Relaxed structures from a DFT study of Bi on Si's site in Si2ON2 (Cmc21)

They can include metastable forms and reference structures, such as a clean host or a free molecule. Learned potentials proposed many of the starting structures, and made any amorphous part.

A periodic cell (BiN32O16Si31, charge -2, atomic moments summing to 0.6 μB), relaxed in HSE06:
80
Lattice="8.8846 -5.5009 0 -8.8846 -5.5009 0 0 -5.5009 -9.712" pbc="T T T"
Si -1.567 -10.262 -9.681
Si -2.81 -7.483 -9.691
O 4.536 -12.516 -9.623
O -4.567 -12.336 -9.578
Si 7.06 -10.143 -9.521
O 0.015 -9.95 -9.447
N 5.775 -9.018 -9.12
N -1.979 -11.782 -8.953
N 2.058 -11.662 -8.99
N 2.521 -8.889 -8.997
N 1.745 -6.192 -8.991
N 6.905 -11.749 -8.883
N -2.487 -9.006 -8.928
N -6.124 -8.887 -8.945
O -0.999 -14.926 -8.241
Si 6.124 -9.119 -7.368
Si -1.493 -11.906 -7.302
Si 1.682 -11.816 -7.322
Si -5.92 -9.086 -7.309
Si 2.934 -9.011 -7.32
Si 1.526 -6.282 -7.339
Si -2.82 -9.155 -7.24
Si -1.601 -6.336 -7.217
O 0.101 -12.129 -7.126
O -4.376 -9.466 -6.915
O 4.481 -9.222 -6.947
O -0.027 -6.56 -6.915
N 2.585 -13.064 -6.557
N -6.911 -10.291 -6.563
N 2.02 -10.294 -6.582
N 2.463 -7.521 -6.573
N -2.344 -13.147 -6.512
N -1.884 -10.403 -6.519
N -2.418 -7.672 -6.481
N 6.643 -10.482 -6.388
Si 1.655 -10.163 -4.908
Si -5.981 -7.457 -4.893
Si 6.071 -7.457 -4.873
Si 2.912 -7.388 -4.931
Si 1.554 -4.679 -4.908
Si -1.51 -10.223 -4.846
Si -2.824 -7.49 -4.827
Si -1.633 -4.736 -4.841
O 4.497 -7.074 -4.705
O -0.037 -4.422 -4.7
O 0.067 -9.88 -4.65
O -4.404 -7.211 -4.589
N 1.994 -11.701 -4.202
N 2.584 -8.9 -4.186
N -1.927 -11.706 -4.066
N -2.415 -8.984 -4.06
N -6.449 -8.93 -4.123
N 6.439 -8.94 -4.064
N 1.982 -6.17 -4.122
N -1.946 -6.235 -4.046
Si 2.944 -9.061 -2.508
Si -7.263 -6.309 -2.527
Si 2.839 -3.568 -2.456
Si -2.877 -9.121 -2.401
Si -1.563 -6.385 -2.393
Si 1.603 -6.335 -2.45
Si 7.344 -6.323 -2.385
Si -2.791 -3.593 -2.404
O 0.043 -12.094 -2.263
O -4.469 -9.408 -2.282
O 4.513 -9.34 -2.203
O 0.027 -6.693 -2.196
N 2.017 -10.312 -1.924
N -6.422 -7.57 -1.716
N -2.525 -7.598 -1.66
N 2.55 -7.562 -1.712
N 1.931 -4.815 -1.692
N -1.993 -10.352 -1.585
N 6.535 -7.63 -1.625
N -1.927 -4.873 -1.643
Bi 0.855 -9.703 -0.197
Si -3.066 -7.435 -0.017
Si 2.977 -7.422 -0.025
Si 1.617 -4.662 -0.003
Si 2.754 -1.809 -0.025

A periodic cell (BiN32O16Si31, charge -3), relaxed in HSE06:
80
Lattice="8.8846 -5.5009 0 -8.8846 -5.5009 0 0 -5.5009 -9.712" pbc="T T T"
Si -1.546 -10.282 -9.685
Si -2.796 -7.518 -9.682
Si 2.781 -7.289 -9.709
O -4.497 -12.417 -9.584
O 4.535 -12.626 -9.5
Si 7.283 -10.215 -9.505
O 0.031 -9.936 -9.47
N 6.012 -9.039 -9.12
N 2.522 -14.344 -8.971
N -1.931 -11.805 -8.956
N 2.079 -11.619 -8.992
N 2.567 -8.897 -9.006
N 1.776 -6.223 -8.984
N -2.474 -9.046 -8.941
N -1.921 -6.312 -8.899
O 7.875 -9.697 -7.929
Si 6.227 -9.207 -7.353
Si -6.016 -9.078 -7.35
Si 1.527 -6.28 -7.371
Si -1.498 -11.92 -7.293
Si 1.694 -11.781 -7.325
Si -2.847 -9.161 -7.263
Si 2.975 -8.99 -7.328
Si -1.566 -6.308 -7.214
O 0.107 -12.073 -7.131
O -4.435 -9.422 -7.055
O 4.532 -9.2 -7.033
O -0.008 -6.603 -6.862
N 2.553 -13.048 -6.55
N -6.931 -10.286 -6.554
N 2.058 -10.274 -6.569
N 2.488 -7.512 -6.569
N -2.288 -13.201 -6.502
N -1.955 -10.436 -6.518
N -2.405 -7.7 -6.496
N -2.394 -5.097 -6.289
Si -1.535 -10.247 -4.856
Si 1.653 -10.135 -4.902
Si 6.087 -7.503 -4.883
Si -6.005 -7.419 -4.882
Si 2.925 -7.365 -4.941
Si 1.534 -4.657 -4.914
Si -2.831 -7.511 -4.85
Si -1.669 -4.79 -4.817
O 0.048 -9.884 -4.696
O 4.518 -7.09 -4.717
O -0.069 -4.444 -4.699
O -4.414 -7.22 -4.609
N 2.568 -8.864 -4.177
N -1.908 -11.752 -4.092
N 2.013 -11.643 -4.142
N -2.446 -9.018 -4.074
N -6.491 -8.887 -4.118
N 2.025 -6.126 -4.133
N 6.405 -8.984 -4.046
N -1.94 -6.29 -4.026
Si 2.913 -9.027 -2.497
Si 1.664 -6.27 -2.466
Si -7.312 -6.237 -2.453
Si 2.835 -3.49 -2.455
Si -2.865 -9.16 -2.398
Si -1.529 -6.408 -2.394
Si 7.311 -6.366 -2.4
Si -2.839 -3.644 -2.393
O 0.013 -12.145 -2.25
O -4.476 -9.338 -2.28
O 4.461 -9.442 -2.191
O 0.081 -6.62 -2.246
N 1.825 -10.163 -1.901
N -2.442 -7.644 -1.66
N -6.399 -7.491 -1.708
N 2.671 -7.468 -1.749
N 1.948 -4.755 -1.697
N -2.042 -10.428 -1.621
N 6.472 -7.668 -1.637
N -1.936 -4.906 -1.641
Bi 0.581 -9.125 -0.406
Si -2.988 -7.482 -0.021
Si 2.961 -7.403 -0.021
Si 1.64 -4.627 -0.009

A periodic cell (BiN32O16Si31, charge -4, atomic moments summing to 0.7 μB), relaxed in HSE06:
80
Lattice="8.8846 -5.5009 0 -8.8846 -5.5009 0 0 -5.5009 -9.712" pbc="T T T"
Si 3.065 -12.876 -9.697
Si 1.616 -10.161 -9.674
Si 2.814 -7.343 -9.694
Bi 0.509 -14.671 -9.561
O -4.458 -12.528 -9.631
O -0.004 -9.943 -9.504
N 6.007 -9.128 -9.161
N -1.921 -11.839 -9.045
N -2.536 -9.051 -8.986
N 2.55 -8.927 -8.953
N -1.864 -6.328 -8.981
N -6.991 -11.732 -8.941
N 2.086 -11.646 -8.934
N -5.824 -8.811 -8.91
O -0.991 -13.888 -7.758
Si -1.385 -12.228 -7.392
Si 6.235 -9.031 -7.392
Si 1.743 -11.779 -7.256
Si -2.793 -9.235 -7.276
Si -5.844 -9.063 -7.299
Si 3.016 -9.027 -7.279
Si -1.51 -6.395 -7.303
Si 1.634 -6.287 -7.34
O 4.564 -9.356 -7.052
O 0.173 -11.909 -6.975
O 0.056 -6.614 -6.947
O -4.332 -9.476 -6.799
N -1.852 -10.482 -6.632
N -2.397 -7.687 -6.568
N 2.592 -13.059 -6.496
N -2.681 -13.016 -6.511
N 6.854 -10.449 -6.545
N -6.865 -10.276 -6.54
N 2.131 -10.283 -6.487
N 2.559 -7.532 -6.503
Si -1.517 -10.317 -4.979
Si -2.817 -7.541 -4.913
Si 5.954 -7.486 -4.875
Si -1.607 -4.756 -4.915
Si 1.566 -4.653 -4.903
Si 1.644 -10.163 -4.845
Si -5.989 -7.42 -4.832
Si 2.872 -7.401 -4.835
O 0.038 -9.936 -4.676
O -0.032 -4.397 -4.68
O -4.382 -7.214 -4.605
O 4.43 -7.113 -4.454
N -1.913 -11.798 -4.164
N -2.447 -9.062 -4.181
N 2.032 -11.658 -4.076
N 6.346 -9.03 -4.134
N -6.477 -8.896 -4.088
N 2.472 -8.877 -4.077
N -1.92 -6.278 -4.142
N 1.962 -6.134 -4.095
Si -2.905 -9.191 -2.53
Si -1.562 -6.423 -2.47
Si 7.305 -6.447 -2.499
Si -2.903 -3.69 -2.46
Si 2.795 -9.076 -2.375
Si 1.615 -6.302 -2.418
Si -7.327 -6.227 -2.385
Si 2.804 -3.52 -2.426
O -0.007 -12.195 -2.27
O -4.5 -9.37 -2.32
O 4.399 -9.437 -2.21
O 0.029 -6.646 -2.237
N -2.141 -10.512 -1.765
N 1.74 -10.2 -1.761
N -2.474 -7.695 -1.772
N 6.483 -7.734 -1.707
N -6.431 -7.531 -1.672
N 2.56 -7.507 -1.662
N -1.991 -4.941 -1.698
N 1.935 -4.788 -1.655
Si -2.936 -7.536 -0.099
Si 7.124 -4.787 -0.087
O 4.609 -6.845 -0.01
Si -1.589 -4.808 -0.011
Si -2.81 -2.02 -0.042

A periodic cell (BiN32O16Si31, charge -5), relaxed in HSE06:
80
Lattice="8.8846 -5.5009 0 -8.8846 -5.5009 0 0 -5.5009 -9.712" pbc="T T T"
O -4.454 -12.533 -9.66
Si 1.63 -10.197 -9.68
Si 2.83 -7.388 -9.702
O 0.01 -9.947 -9.515
Bi 0.442 -14.629 -9.229
N 5.997 -9.105 -9.146
N -1.952 -11.793 -9.036
N -2.521 -9.01 -8.995
N 2.579 -8.978 -8.961
N -1.874 -6.295 -9.006
N 2.083 -11.679 -8.935
N -5.691 -8.835 -8.932
N 1.912 -6.307 -8.935
O -1.074 -13.812 -7.683
Si -1.446 -12.156 -7.37
Si 6.191 -8.993 -7.376
Si 1.715 -11.808 -7.265
Si -2.797 -9.186 -7.287
Si -5.839 -9.097 -7.33
Si 2.999 -9.057 -7.275
Si -1.494 -6.345 -7.335
Si 1.632 -6.308 -7.348
O 0.139 -11.872 -6.988
O 4.547 -9.376 -7.024
O 0.054 -6.623 -6.929
O -4.318 -9.445 -6.775
N -1.855 -10.436 -6.632
N -2.396 -7.64 -6.585
N 2.543 -13.107 -6.512
N -2.782 -12.945 -6.517
N 6.852 -10.416 -6.549
N -6.782 -10.344 -6.515
N 2.131 -10.323 -6.485
N 2.533 -7.576 -6.493
Si -1.519 -10.288 -4.977
Si -6.004 -7.459 -4.855
Si -2.821 -7.51 -4.932
Si 5.932 -7.456 -4.872
Si -1.596 -4.732 -4.926
Si 1.591 -4.697 -4.909
Si 1.647 -10.2 -4.841
Si 2.859 -7.44 -4.83
O 0.042 -9.942 -4.678
O -0.01 -4.406 -4.707
O -4.397 -7.214 -4.644
O 4.407 -7.125 -4.418
N -1.934 -11.764 -4.165
N -2.432 -9.023 -4.186
N 2.011 -11.71 -4.096
N 6.374 -8.994 -4.143
N -6.454 -8.939 -4.095
N 2.481 -8.92 -4.075
N -1.938 -6.246 -4.145
N 1.943 -6.178 -4.093
Si -2.882 -9.172 -2.531
Si -1.568 -6.402 -2.474
Si 7.318 -6.419 -2.498
Si -2.89 -3.662 -2.469
Si 2.794 -9.123 -2.362
Si -7.31 -6.261 -2.385
Si 1.611 -6.343 -2.415
Si 2.821 -3.562 -2.433
O -0.001 -12.221 -2.297
O -4.477 -9.391 -2.335
O 0.017 -6.637 -2.253
O 4.422 -9.43 -2.231
N -2.094 -10.474 -1.764
N 1.797 -10.269 -1.754
N -2.492 -7.663 -1.783
N 6.481 -7.703 -1.718
N -6.43 -7.586 -1.678
N 2.559 -7.541 -1.677
N -1.974 -4.911 -1.706
N 1.954 -4.828 -1.66
Si -2.923 -7.521 -0.1
O 4.589 -6.802 -0.06
Si 7.185 -4.715 -0.078
Si -2.829 -1.976 -0.057
Si 3.061 -7.411 -0.002
Si -1.586 -4.779 -0.017

A periodic cell (BiN32O16Si31, atomic moments summing to 0.8 μB), relaxed in HSE06:
80
Lattice="8.8846 -5.5009 0 -8.8846 -5.5009 0 0 -5.5009 -9.712" pbc="T T T"
Si -3.025 -12.841 -9.693
Si -1.545 -10.176 -9.679
Si -2.792 -7.401 -9.698
O 4.523 -12.517 -9.614
O -4.58 -12.408 -9.565
Si 7.034 -10.045 -9.58
O 0.042 -9.926 -9.444
O -0.525 -14.825 -8.956
N 1.989 -11.746 -8.981
N 2.568 -9.012 -8.985
N 1.752 -6.381 -8.955
N -2.014 -11.664 -8.925
N 6.916 -11.623 -8.906
N -6.138 -8.913 -8.943
N -2.433 -8.899 -8.92
N 5.952 -8.889 -8.926
Si 1.588 -11.894 -7.314
Si -1.557 -11.824 -7.272
Si -5.917 -9.123 -7.281
Si 2.835 -9.112 -7.287
Si 1.529 -6.369 -7.283
Si -2.805 -9.062 -7.244
Si 5.897 -9.021 -7.208
Si -1.603 -6.263 -7.236
O 0.009 -12.202 -7.095
O -4.357 -9.434 -6.957
O -0.044 -6.565 -6.931
O 4.368 -9.381 -6.837
N 2.532 -13.122 -6.558
N -6.88 -10.366 -6.57
N 1.915 -10.37 -6.574
N -2.502 -13.025 -6.494
N -1.858 -10.296 -6.503
N 6.857 -10.269 -6.498
N 2.449 -7.605 -6.549
N -2.486 -7.541 -6.499
Si 1.615 -10.219 -4.891
Si -5.991 -7.504 -4.901
Si 2.908 -7.453 -4.906
Si 1.597 -4.737 -4.899
Si -1.561 -4.64 -4.854
Si -1.509 -10.131 -4.827
Si -2.854 -7.397 -4.829
Si 6.056 -7.363 -4.815
O 0.03 -4.403 -4.672
O 0.066 -9.838 -4.572
O -4.439 -7.152 -4.594
O 4.467 -7.083 -4.62
N 1.916 -11.787 -4.223
N 2.605 -8.984 -4.19
N -6.365 -9.008 -4.136
N -2.415 -8.882 -4.061
N 6.516 -8.849 -4.072
N 1.955 -6.246 -4.125
N -1.983 -6.125 -4.069
N -1.931 -11.611 -4.04
Si 3.029 -9.094 -2.539
Si -7.227 -6.412 -2.549
Si 1.567 -6.41 -2.456
Si 2.872 -3.665 -2.461
Si -2.866 -9.035 -2.408
Si -1.58 -6.317 -2.405
Si 7.369 -6.231 -2.371
Si -2.714 -3.51 -2.409
O 0.079 -11.935 -2.159
O -4.429 -9.419 -2.228
O 4.593 -9.233 -2.217
O -0.013 -6.71 -2.216
N 2.304 -10.483 -1.942
N -6.465 -7.692 -1.709
N 2.463 -7.679 -1.687
N 1.975 -4.916 -1.69
N -1.956 -10.25 -1.581
N -2.542 -7.526 -1.633
N 6.576 -7.541 -1.62
N -1.883 -4.799 -1.644
Bi 1.251 -10.039 -0.155
Si 2.969 -7.43 -0.037
Si 1.613 -4.741 -0.014
Si 2.79 -1.97 -0.035

A periodic cell (BiN32O16Si31, charge +1), relaxed in DD-RSH-CAM:
80
Lattice="8.8846 -5.5009 0 -8.8846 -5.5009 0 0 -5.5009 -9.712" pbc="T T T"
Si -2.952 -12.89 -9.709
Si -1.57 -10.196 -9.696
Si 7.081 -10.126 -9.674
Si -2.802 -7.431 -9.701
O -4.525 -12.543 -9.561
O 4.523 -12.547 -9.565
O 0.013 -9.948 -9.499
O -0.343 -14.98 -9.337
N 1.993 -11.707 -8.958
N 2.521 -9.004 -8.961
N 2.729 -14.34 -8.884
N -2.01 -11.68 -8.932
N 6.943 -11.659 -8.928
N -2.445 -8.923 -8.924
N 6.149 -8.915 -8.933
N 1.835 -6.409 -8.9
Si 1.581 -11.861 -7.295
Si -1.563 -11.832 -7.279
Si 2.848 -9.108 -7.275
Si -5.914 -9.075 -7.209
Si -2.805 -9.07 -7.25
Si 5.947 -9.045 -7.235
Si 1.547 -6.374 -7.219
Si -1.591 -6.285 -7.25
O 0.009 -12.152 -7.114
O -4.365 -9.371 -6.958
O -0.024 -6.536 -6.972
O 4.399 -9.345 -6.944
N -6.876 -10.346 -6.553
N -2.471 -13.061 -6.503
N 2.498 -13.093 -6.517
N 1.943 -10.356 -6.541
N -1.902 -10.323 -6.509
N 6.873 -10.297 -6.51
N -2.451 -7.562 -6.506
N 2.45 -7.612 -6.518
Si 1.587 -10.2 -4.875
Si -5.996 -7.462 -4.869
Si 2.9 -7.44 -4.882
Si -1.574 -4.672 -4.855
Si 1.58 -4.706 -4.876
Si -1.542 -10.171 -4.84
Si -2.853 -7.424 -4.845
Si 6.043 -7.413 -4.838
O 0.011 -4.437 -4.683
O 0.03 -9.906 -4.607
O -4.433 -7.184 -4.637
O 4.463 -7.148 -4.649
N 1.954 -11.731 -4.16
N 2.53 -8.946 -4.155
N -1.961 -11.657 -4.069
N -6.416 -8.957 -4.113
N -2.435 -8.913 -4.081
N 6.467 -8.9 -4.076
N -1.989 -6.157 -4.078
N 1.986 -6.203 -4.109
Si 2.957 -9.048 -2.523
Si -7.317 -6.404 -2.527
Si 2.853 -3.618 -2.454
Si -2.884 -9.052 -2.435
Si 1.568 -6.36 -2.449
Si -1.579 -6.329 -2.42
Si 7.301 -6.295 -2.408
Si -2.799 -3.562 -2.419
O 0.005 -12.004 -2.176
O -4.456 -9.331 -2.243
O 4.502 -9.305 -2.23
O -0.002 -6.635 -2.24
N 2.042 -10.368 -1.926
N -6.475 -7.634 -1.685
N 2.465 -7.628 -1.66
N 1.984 -4.878 -1.674
N -2.042 -10.323 -1.636
N -2.491 -7.568 -1.646
N 6.492 -7.587 -1.639
N -1.953 -4.834 -1.647
Si 2.969 -7.361 -0.025
Si 1.581 -4.725 -0.01
Bi -7.421 -4.617 -0.032
Si 2.84 -2.021 -0.028

A periodic cell (BiN32O16Si31, charge -1), relaxed in DD-RSH-CAM:
80
Lattice="8.8846 -5.5009 0 -8.8846 -5.5009 0 0 -5.5009 -9.712" pbc="T T T"
Si -3.033 -12.87 -9.675
Si -1.563 -10.203 -9.666
Si -2.811 -7.447 -9.691
O -4.583 -12.469 -9.565
Si 7.037 -10.114 -9.475
O 0.026 -9.986 -9.502
N 2.03 -11.71 -8.991
N 2.5 -8.955 -8.995
N 1.753 -6.272 -9.006
N 2.665 -14.377 -8.939
N -2.032 -11.683 -8.905
N -2.433 -8.932 -8.897
N 5.989 -8.891 -8.906
N 6.769 -11.68 -8.837
O -0.543 -15.223 -8.657
Si 1.61 -11.863 -7.33
Si -1.552 -11.83 -7.263
Si -5.953 -9.101 -7.311
Si 2.812 -9.055 -7.312
Si 1.5 -6.305 -7.344
Si -2.824 -9.075 -7.225
Si 5.906 -9.022 -7.196
Si -1.623 -6.274 -7.215
O 0.026 -12.122 -7.129
O -4.388 -9.374 -6.984
O -0.058 -6.536 -6.965
O 4.352 -9.271 -6.893
N 2.512 -13.108 -6.561
N -6.878 -10.346 -6.563
N 1.95 -10.346 -6.588
N 2.404 -7.56 -6.572
N -2.441 -13.052 -6.467
N -1.916 -10.329 -6.471
N -2.442 -7.589 -6.452
N 6.762 -10.318 -6.44
Si 1.638 -10.216 -4.909
Si -5.999 -7.507 -4.914
Si 2.903 -7.44 -4.937
Si 1.593 -4.738 -4.905
Si -1.505 -10.155 -4.811
Si -2.848 -7.438 -4.803
Si 6.072 -7.376 -4.801
Si -1.577 -4.672 -4.836
O 4.479 -7.124 -4.686
O 0.015 -4.481 -4.69
O 0.074 -9.89 -4.64
O -4.434 -7.237 -4.629
N 1.95 -11.772 -4.24
N 2.592 -8.959 -4.206
N -6.396 -8.997 -4.134
N 6.56 -8.851 -4.053
N 1.986 -6.23 -4.125
N -1.935 -11.62 -4
N -2.379 -8.906 -4.013
N -2.015 -6.146 -4.039
Si 3.062 -9.101 -2.557
Si -7.133 -6.346 -2.551
Si 1.575 -6.399 -2.466
Si 2.874 -3.647 -2.466
Si -2.847 -9.061 -2.361
Si -1.592 -6.323 -2.389
Si -2.676 -3.486 -2.397
O 4.631 -9.027 -2.277
Si 7.428 -6.222 -2.336
O 0.147 -11.816 -2.223
O -4.424 -9.377 -2.249
O -0.013 -6.633 -2.244
N 2.521 -10.524 -1.945
N -6.476 -7.69 -1.718
N 2.432 -7.683 -1.706
N 1.998 -4.91 -1.696
N 6.696 -7.561 -1.574
N -2.508 -7.549 -1.601
N -1.943 -4.822 -1.62
N -1.96 -10.275 -1.508
Bi 1.125 -9.886 -0.302
Si 2.948 -7.445 -0.059
O 4.51 -7.115 -0.006
Si 1.612 -4.723 -0.029
Si 2.752 -1.905 -0.048

A periodic cell (BiN32O16Si31, charge -2, atomic moments summing to 0.7 μB), relaxed in DD-RSH-CAM:
80
Lattice="8.8846 -5.5009 0 -8.8846 -5.5009 0 0 -5.5009 -9.712" pbc="T T T"
O -4.565 -12.348 -9.661
Si -1.539 -10.249 -9.685
Si -2.819 -7.493 -9.684
O 4.509 -12.664 -9.585
Si 6.923 -10.118 -9.498
O 0.043 -9.983 -9.496
N 5.715 -8.964 -9.086
N 2.059 -11.674 -8.98
N 2.558 -8.942 -8.988
N 1.802 -6.287 -8.953
N 2.597 -14.377 -8.94
N -1.995 -11.749 -8.941
N 6.822 -11.717 -8.873
N -2.421 -8.984 -8.916
O -1.027 -14.934 -8.344
Si -1.517 -11.875 -7.294
Si 1.657 -11.828 -7.32
Si -5.976 -9.102 -7.32
Si 6.084 -9.093 -7.343
Si 2.931 -9.039 -7.305
Si 1.537 -6.325 -7.342
Si -2.826 -9.124 -7.248
Si -1.598 -6.315 -7.223
O 0.071 -12.072 -7.133
O -4.398 -9.387 -7.036
O -0.034 -6.55 -6.962
O 4.471 -9.238 -6.917
N 2.033 -10.327 -6.567
N -2.349 -13.129 -6.505
N 2.522 -13.095 -6.547
N -1.935 -10.388 -6.497
N -6.888 -10.336 -6.549
N -2.412 -7.648 -6.477
N 2.447 -7.567 -6.543
N 6.7 -10.437 -6.397
Si 1.654 -10.194 -4.899
Si -5.992 -7.478 -4.896
Si 2.916 -7.425 -4.92
Si 6.08 -7.448 -4.856
Si 1.581 -4.712 -4.903
Si -1.516 -10.209 -4.836
Si -2.829 -7.475 -4.829
Si -1.6 -4.726 -4.839
O 0.065 -9.93 -4.676
O 4.501 -7.144 -4.701
O -0.005 -4.478 -4.694
O -4.412 -7.248 -4.643
N 2.003 -11.722 -4.183
N 2.568 -8.927 -4.174
N -6.43 -8.955 -4.122
N 6.505 -8.915 -4.056
N 2.017 -6.189 -4.117
N -1.952 -11.676 -4.037
N -2.387 -8.954 -4.043
N -1.978 -6.208 -4.042
Si 2.968 -9.072 -2.509
Si -7.239 -6.31 -2.501
Si 1.621 -6.34 -2.455
Si 2.86 -3.576 -2.455
Si -2.856 -9.082 -2.391
Si -1.552 -6.355 -2.399
Si 7.354 -6.293 -2.361
Si -2.763 -3.565 -2.407
O 0.05 -12.002 -2.262
O -4.44 -9.352 -2.282
O 4.546 -9.272 -2.253
O 0.035 -6.614 -2.249
N 2.11 -10.341 -1.897
N -6.452 -7.607 -1.708
N 2.553 -7.572 -1.717
N 1.991 -4.841 -1.687
N -2.485 -7.577 -1.646
N 6.552 -7.606 -1.609
N -1.93 -4.854 -1.637
N -1.998 -10.323 -1.539
Bi 0.83 -9.676 -0.257
Si -3.067 -7.398 -0.022
Si 2.937 -7.442 -0.028
Si 1.645 -4.683 -0.008
Si 2.771 -1.855 -0.018

A periodic cell (BiN32O16Si31, charge -3), relaxed in DD-RSH-CAM:
80
Lattice="8.8846 -5.5009 0 -8.8846 -5.5009 0 0 -5.5009 -9.712" pbc="T T T"
Si -1.542 -10.275 -9.687
Si -2.801 -7.521 -9.681
Si 2.785 -7.313 -9.709
O -4.502 -12.463 -9.618
O 4.525 -12.696 -9.529
Si 7.257 -10.215 -9.496
O 0.039 -9.982 -9.513
N 6.035 -9.009 -9.117
N 2.484 -14.332 -8.953
N 2.089 -11.625 -8.979
N 2.552 -8.91 -8.996
N 1.824 -6.238 -8.96
N -1.954 -11.782 -8.946
N -2.437 -9.03 -8.93
N -1.974 -6.295 -8.891
O 7.849 -9.741 -7.94
Si 6.227 -9.199 -7.354
Si 1.542 -6.29 -7.363
Si -1.511 -11.9 -7.288
Si 1.681 -11.782 -7.318
Si -6.022 -9.075 -7.346
Si -2.842 -9.135 -7.261
Si 2.976 -9.002 -7.324
Si -1.565 -6.278 -7.22
O 0.092 -12.022 -7.143
O -4.432 -9.356 -7.098
O 4.534 -9.187 -7.064
O -0.007 -6.563 -6.912
N 2.074 -10.289 -6.553
N 2.473 -7.536 -6.552
N -2.281 -13.195 -6.5
N 2.51 -13.062 -6.537
N -1.98 -10.424 -6.506
N -6.901 -10.303 -6.541
N -2.385 -7.684 -6.489
N -2.386 -5.078 -6.272
Si 1.647 -10.156 -4.893
Si -2.83 -7.504 -4.851
Si 6.088 -7.505 -4.88
Si -6.007 -7.434 -4.881
Si 2.922 -7.388 -4.932
Si 1.548 -4.675 -4.907
Si -1.542 -10.245 -4.85
Si -1.654 -4.788 -4.807
O 0.045 -9.943 -4.705
O -4.417 -7.262 -4.654
O 4.514 -7.159 -4.721
O -0.051 -4.496 -4.705
N 2.538 -8.873 -4.165
N -1.94 -11.739 -4.084
N 2.028 -11.657 -4.131
N -2.425 -8.999 -4.066
N -6.492 -8.897 -4.107
N 2.043 -6.137 -4.122
N 6.451 -8.968 -4.036
N -1.964 -6.276 -4.015
Si 2.914 -9.031 -2.497
Si 1.662 -6.274 -2.461
Si -2.86 -9.138 -2.397
Si -1.53 -6.389 -2.392
Si 7.306 -6.345 -2.399
Si -7.311 -6.24 -2.45
Si -2.829 -3.623 -2.394
Si 2.842 -3.494 -2.449
O 0.006 -12.083 -2.273
O -4.465 -9.282 -2.287
O 0.076 -6.562 -2.265
O 4.472 -9.381 -2.235
N 1.866 -10.186 -1.883
N -2.424 -7.633 -1.655
N -6.437 -7.512 -1.698
N 2.638 -7.486 -1.737
N 1.987 -4.774 -1.688
N -2.057 -10.414 -1.616
N 6.492 -7.656 -1.629
N -1.956 -4.896 -1.634
Bi 0.6 -9.166 -0.431
Si -2.985 -7.468 -0.027
Si 2.95 -7.413 -0.017
Si 1.646 -4.644 -0.01

A periodic cell (BiN32O16Si31, charge -4, atomic moments summing to 0.7 μB), relaxed in DD-RSH-CAM:
80
Lattice="8.8846 -5.5009 0 -8.8846 -5.5009 0 0 -5.5009 -9.712" pbc="T T T"
Si 3.058 -12.893 -9.692
O -4.469 -12.576 -9.682
Si 1.621 -10.18 -9.675
Si 2.81 -7.366 -9.694
Bi 0.495 -14.692 -9.596
O 0.003 -9.997 -9.532
N 6.013 -9.114 -9.156
N -1.949 -11.83 -9.037
N -2.499 -9.041 -8.972
N -1.901 -6.31 -8.968
N 2.105 -11.65 -8.928
N 2.531 -8.94 -8.945
N -5.87 -8.806 -8.887
N 1.93 -6.251 -8.917
O -1.005 -13.869 -7.785
Si -1.38 -12.235 -7.402
Si 6.239 -9.012 -7.39
Si 1.741 -11.787 -7.258
Si -2.779 -9.216 -7.266
Si -5.844 -9.061 -7.286
Si 3.007 -9.033 -7.276
Si -1.513 -6.373 -7.298
Si 1.637 -6.291 -7.331
O 4.561 -9.302 -7.075
O 0.17 -11.895 -7.026
O 0.052 -6.561 -6.971
O -4.32 -9.416 -6.818
N -1.862 -10.471 -6.617
N -2.372 -7.672 -6.555
N 2.562 -13.07 -6.482
N -2.647 -13.017 -6.492
N 6.85 -10.43 -6.54
N -6.835 -10.294 -6.521
N 2.143 -10.302 -6.479
N 2.521 -7.556 -6.489
Si -1.52 -10.315 -4.973
Si -2.817 -7.536 -4.911
Si 5.96 -7.486 -4.868
Si -1.599 -4.75 -4.912
Si 1.576 -4.67 -4.894
Si 1.644 -10.182 -4.842
Si -5.991 -7.435 -4.83
Si 2.864 -7.422 -4.834
O 0.042 -9.99 -4.686
O -0.02 -4.447 -4.694
O -4.386 -7.251 -4.64
O 4.424 -7.169 -4.494
N -2.426 -9.046 -4.17
N -1.946 -11.78 -4.147
N 2.045 -11.669 -4.069
N 6.382 -9.014 -4.12
N -6.485 -8.904 -4.08
N 2.451 -8.888 -4.071
N -1.944 -6.262 -4.135
N 1.985 -6.144 -4.084
Si -2.904 -9.171 -2.529
Si -1.563 -6.407 -2.47
Si 7.297 -6.426 -2.492
Si -2.89 -3.672 -2.455
Si 2.805 -9.076 -2.379
Si 1.617 -6.306 -2.414
Si -7.327 -6.231 -2.385
Si 2.805 -3.522 -2.423
O -0.017 -12.127 -2.283
O -4.495 -9.31 -2.337
O 0.026 -6.597 -2.26
O 4.413 -9.382 -2.24
N -2.172 -10.504 -1.757
N 1.782 -10.217 -1.758
N -2.453 -7.686 -1.766
N 6.508 -7.727 -1.695
N -6.472 -7.552 -1.661
N 2.54 -7.52 -1.653
N -2.005 -4.936 -1.689
N 1.967 -4.804 -1.648
Si -2.941 -7.532 -0.105
Si 7.095 -4.784 -0.086
O 4.605 -6.917 -0.017
Si -1.585 -4.813 -0.008
Si -2.802 -2.025 -0.036
